Trigonal ScZn3CrO6 from first principles

The starting structure is that of Zn3InGaO6 (R3m), with Ga replaced by Cr, and In replaced by Sc.

Method
VASP relaxed the atoms and the lattice in PBE+U, with PBE PAW potentials (O, Sc_sv, Cr_pv, Zn), a 520 eV cutoff, Gaussian smearing of 0.05 eV, U = 3.7 eV on Cr d and 8×8×8 k-points along the computed cell's own vectors. r2SCAN was run once at that geometry, with no U, from the same starting spins. Its potential for Cr has the 3p shell in the core. The spins are collinear and spin–orbit coupling is left out, so no moment has an orbital part. An atom's moment is the part within a sphere round it, so the atoms' moments needn't add up to the cell's. In a test, such moments on V to Ni lay typically 0.2 to 0.4 μB from measured ordered moments. In a test, a search of spin orders like the one below ended with antiparallel spins for three in four known antiferromagnets, and with parallel ones for seven in eight ferromagnets.

Computing times, on virtual CPUs of a shared Intel Xeon server
Method | k-points | Work | Runs | Total CPU time
PBE+U (VASP) | 8×8×8 | 1 cell of 11 atoms, relaxed | 7 | 12 h
r2SCAN (VASP) | 8×8×8 | 1 cell of 11 atoms, fixed geometry | 1 | 39 min
A total includes any relaxation, mostly from another method's geometry, and further runs for band edges, spin states, other properties or references, whose cells and meshes can differ.

In a metal, r2SCAN tends to overstate moments. The PBE+U formation energy is against the pure elements, each relaxed by the same method but with no U on Cr. It includes the fitted corrections of Wang et al. (2021) that the Materials Project uses: −0.687 eV for each O and −1.999 eV for each Cr. In a test on known compounds, such values lay typically 0.05 eV per atom from measured enthalpies, and over 0.18 in one case of ten. It doesn't show whether the crystal is stable against other compounds.

Structure
The crystal is trigonal (R3m). Its 11-atom cell in JSON:
{"lattice_angstrom": [[-3.3106, 0.0, 0.0], [1.6553, -2.8671, 0.0], [1.6553, 0.9557, 13.9817]], "species": ["O", "O", "O", "O", "O", "O", "Sc", "Cr", "Zn", "Zn", "Zn"], "fractional": [[0.1711, 0.0856, 0.2567], [0.8236, 0.9118, 0.7353], [0.6304, 0.8152, 0.4457], [0.3936, 0.1968, 0.5904], [0.6156, 0.3078, 0.9234], [0.3792, 0.6896, 0.0688], [0.9976, 0.9988, 0.9964], [0.7272, 0.8636, 0.5907], [0.474, 0.737, 0.211], [0.5212, 0.2606, 0.7817], [0.2666, 0.1333, 0.3998]]}

Spin moments in μB, in the same order of atoms:
PBE+U: 0.00 −0.02 −0.02 −0.12 0.00 0.00 0.00 3.01 0.00 0.01 0.01
r2SCAN: 0.00 0.00 0.00 −0.05 0.00 0.00 0.00 2.90 0.00 0.01 0.01

Results
Property | Method and value
Net spin moment of the 11-atom cell | PBE+U gives 3.00 μB, r2SCAN gives 3.00 μB
Formation energy | PBE+U gives −2.318 eV/atom
Volume | PBE+U gives 12.06 Å³ per atom

In PBE+U the state given has parallel spins, and no gap or one of under 0.1 eV. Its spins started with sizes of 4 μB on Cr. The crystal was first relaxed from a start with parallel spins, and two other patterns of signs were then tried at that geometry. The first state is the one given. The nearest other had antiparallel spins that cancel, and lay within 1 meV per atom of Cr of it, above or below. So small a difference leaves the true order open. The relaxation kept the symmetry of the atoms and their starting spins. Any distortions of under 0.02 Å were then averaged out.